Relaxed structures: NiCo6Ge

Biaxial strain was applied to NiCo6Ge in the (0001) plane. Positive strain is tensile. Indices refer to the conventional cell of the ordered crystal (P-6m2). The atoms and the rest of the lattice relaxed, so that the only stress is the imposed one.

NiCo6Ge (P-6m2), spin-polarized, relaxed in vdW-DF2 (VASP):
{"group": "P-6m2", "cell": {"a": 5.149, "c": 4.171}, "sites": [["Co", "3j", 0.5027, 0.0054, 0], ["Co", "3k", 0.3319, 0.1659, 0.5], ["Ge", "1d", "1/3", "2/3", 0.5], ["Ni", "1a", 0, 0, 0]]}

NiCo6Ge (P-6m2), -1.5% biaxial strain in the (0001) plane, spin-polarized, relaxed in PBEsol (our DFT code):
{"group": "P-6m2", "cell": {"a": 4.885, "c": 4.053}, "sites": [["Co", "3j", 0.5017, 0.0034, 0], ["Co", "3k", 0.3315, 0.1658, 0.5], ["Ge", "1d", "1/3", "2/3", 0.5], ["Ni", "1a", 0, 0, 0]]}

NiCo6Ge (P-6m2), -1.5% biaxial strain in the (0001) plane, spin-polarized, relaxed in vdW-DF2 (VASP):
{"group": "P-6m2", "cell": {"a": 5.072, "c": 4.219}, "sites": [["Co", "3j", 0.5022, 0.0045, 0], ["Co", "3k", 0.3321, 0.166, 0.5], ["Ge", "1d", "1/3", "2/3", 0.5], ["Ni", "1a", 0, 0, 0]]}

NiCo6Ge (P-6m2), -1.5% biaxial strain in the (0001) plane, spin-polarized, relaxed in r2SCAN (VASP):
{"group": "P-6m2", "cell": {"a": 4.919, "c": 4.115}, "sites": [["Co", "3j", 0.502, 0.0041, 0], ["Co", "3k", 0.3325, 0.1663, 0.5], ["Ge", "1d", "1/3", "2/3", 0.5], ["Ni", "1a", 0, 0, 0]]}

NiCo6Ge (P-6m2), -0.75% biaxial strain in the (0001) plane, spin-polarized, relaxed in PBEsol (our DFT code):
{"group": "P-6m2", "cell": {"a": 4.922, "c": 4.032}, "sites": [["Co", "3j", 0.5019, 0.0037, 0], ["Co", "3k", 0.3315, 0.1658, 0.5], ["Ge", "1d", "1/3", "2/3", 0.5], ["Ni", "1a", 0, 0, 0]]}

NiCo6Ge (P-6m2), -0.75% biaxial strain in the (0001) plane, spin-polarized, relaxed in vdW-DF2 (VASP):
{"group": "P-6m2", "cell": {"a": 5.11, "c": 4.195}, "sites": [["Co", "3j", 0.5025, 0.0049, 0], ["Co", "3k", 0.332, 0.166, 0.5], ["Ge", "1d", "1/3", "2/3", 0.5], ["Ni", "1a", 0, 0, 0]]}

NiCo6Ge (P-6m2), -0.75% biaxial strain in the (0001) plane, spin-polarized, relaxed in r2SCAN (VASP):
{"group": "P-6m2", "cell": {"a": 4.956, "c": 4.095}, "sites": [["Co", "3j", 0.5022, 0.0043, 0], ["Co", "3k", 0.3325, 0.1662, 0.5], ["Ge", "1d", "1/3", "2/3", 0.5], ["Ni", "1a", 0, 0, 0]]}

NiCo6Ge (P-6m2), +0.75% biaxial strain in the (0001) plane, spin-polarized, relaxed in PBEsol (our DFT code):
{"group": "P-6m2", "cell": {"a": 4.996, "c": 3.992}, "sites": [["Co", "3j", 0.5022, 0.0044, 0], ["Co", "3k", 0.3313, 0.1657, 0.5], ["Ge", "1d", "1/3", "2/3", 0.5], ["Ni", "1a", 0, 0, 0]]}

NiCo6Ge (P-6m2), +0.75% biaxial strain in the (0001) plane, spin-polarized, relaxed in vdW-DF2 (VASP):
{"group": "P-6m2", "cell": {"a": 5.188, "c": 4.148}, "sites": [["Co", "3j", 0.503, 0.006, 0], ["Co", "3k", 0.3318, 0.1659, 0.5], ["Ge", "1d", "1/3", "2/3", 0.5], ["Ni", "1a", 0, 0, 0]]}

NiCo6Ge (P-6m2), +0.75% biaxial strain in the (0001) plane, spin-polarized, relaxed in r2SCAN (VASP):
{"group": "P-6m2", "cell": {"a": 5.031, "c": 4.056}, "sites": [["Co", "3j", 0.5025, 0.005, 0], ["Co", "3k", 0.3326, 0.1663, 0.5], ["Ge", "1d", "1/3", "2/3", 0.5], ["Ni", "1a", 0, 0, 0]]}

NiCo6Ge (P-6m2), +1.5% biaxial strain in the (0001) plane, spin-polarized, relaxed in PBEsol (our DFT code):
{"group": "P-6m2", "cell": {"a": 5.034, "c": 3.972}, "sites": [["Co", "3j", 0.5024, 0.0048, 0], ["Co", "3k", 0.3312, 0.1656, 0.5], ["Ge", "1d", "1/3", "2/3", 0.5], ["Ni", "1a", 0, 0, 0]]}

NiCo6Ge (P-6m2), +1.5% biaxial strain in the (0001) plane, spin-polarized, relaxed in vdW-DF2 (VASP):
{"group": "P-6m2", "cell": {"a": 5.226, "c": 4.125}, "sites": [["Co", "3j", 0.5033, 0.0066, 0], ["Co", "3k", 0.3316, 0.1658, 0.5], ["Ge", "1d", "1/3", "2/3", 0.5], ["Ni", "1a", 0, 0, 0]]}

NiCo6Ge (P-6m2), +1.5% biaxial strain in the (0001) plane, spin-polarized, relaxed in r2SCAN (VASP):
{"group": "P-6m2", "cell": {"a": 5.069, "c": 4.037}, "sites": [["Co", "3j", 0.5027, 0.0054, 0], ["Co", "3k", 0.3328, 0.1664, 0.5], ["Ge", "1d", "1/3", "2/3", 0.5], ["Ni", "1a", 0, 0, 0]]}

NiCo6Ge (P-6m2), +1.5% biaxial strain in the (0001) plane, other dimensions held, spin-polarized, relaxed in PBEsol (our DFT code):
{"group": "P-6m2", "cell": {"a": 5.034, "c": 4.012}, "sites": [["Co", "3j", 0.5024, 0.0047, 0], ["Co", "3k", 0.3314, 0.1657, 0.5], ["Ge", "1d", "1/3", "2/3", 0.5], ["Ni", "1a", 0, 0, 0]]}

NiCo6Ge (P-6m2), +1.5% biaxial strain in the (0001) plane, other dimensions held, spin-polarized, relaxed in vdW-DF2 (VASP):
{"group": "P-6m2", "cell": {"a": 5.226, "c": 4.171}, "sites": [["Co", "3j", 0.5033, 0.0066, 0], ["Co", "3k", 0.3317, 0.1659, 0.5], ["Ge", "1d", "1/3", "2/3", 0.5], ["Ni", "1a", 0, 0, 0]]}

NiCo6Ge (P-6m2), +1.5% biaxial strain in the (0001) plane, other dimensions held, spin-polarized, relaxed in r2SCAN (VASP):
{"group": "P-6m2", "cell": {"a": 5.069, "c": 4.075}, "sites": [["Co", "3j", 0.5028, 0.0057, 0], ["Co", "3k", 0.3327, 0.1663, 0.5], ["Ge", "1d", "1/3", "2/3", 0.5], ["Ni", "1a", 0, 0, 0]]}
